Relaxed structures: BaTl2

Films of BaTl2 were cut with (10-10) or (10-11) faces. Each has the bulk's composition, and bare surfaces. The in-plane lattice was held at the bulk's, and all atoms relaxed.

BaTl2 (P63/mmc), relaxed in vdW-DF-C09 (SIESTA):
{"group": "P6_3/mmc", "cell": {"a": 5.274, "c": 8.271}, "sites": [["Ba", "2b", 0, 0, 0.25], ["Tl", "4f", "1/3", "2/3", 0.0441]]}

The (10-10) surface of BaTl2 (P63/mmc), 9.1 Å film, relaxed in vdW-DF-C09 (SIESTA):
12
Lattice="8.2712 0 0 0 5.2742 0 0 0 20.5686" pbc="T T F"
Tl 4.546 0 6.243
Tl 7.861 0 6.243
Ba 2.068 2.637 7.816
Ba 6.203 2.637 8.16
Tl 0.217 0 9.415
Tl 3.919 0 9.415
Tl 4.353 2.637 11.154
Tl 8.054 2.637 11.154
Ba 2.068 0 12.409
Ba 6.203 0 12.753
Tl 0.41 2.637 14.326
Tl 3.726 2.637 14.326

The (10-11) surface of BaTl2 (P63/mmc), 8.0 Å film, relaxed in PBEsol (GPAW):
12
Lattice="9.8307 0.0089 0 -1.3996 5.0468 0 0 0 19.2808" pbc="T T F"
Tl 0.911 0.253 6.387
Ba 3.132 3.586 6.64
Tl 6.006 1.665 7.224
Tl 6.626 4.555 8.021
Ba -0.359 2.618 8.653
Tl 2.933 0.814 8.838
Tl 2.687 3.463 10.443
Ba 5.979 1.658 10.628
Tl 7.426 4.777 11.26
Tl -0.385 2.611 12.057
Ba 2.488 0.69 12.641
Tl 4.71 4.024 12.894

The (10-11) surface of BaTl2 (P63/mmc), 8.0 Å film, relaxed in vdW-DF-C09 (SIESTA):
12
Lattice="9.8098 -0.0161 0 -1.4095 5.0824 0 0 0 19.2808" pbc="T T F"
Tl 0.845 0.234 6.334
Ba 3.095 3.595 6.68
Tl 6.005 1.665 7.045
Tl 6.553 4.554 8.066
Ba -0.371 2.634 8.735
Tl 2.837 0.787 8.845
Tl 2.761 3.502 10.436
Ba 5.969 1.655 10.545
Tl 7.445 4.801 11.215
Tl -0.407 2.624 12.235
Ba 2.503 0.694 12.601
Tl 4.753 4.055 12.947
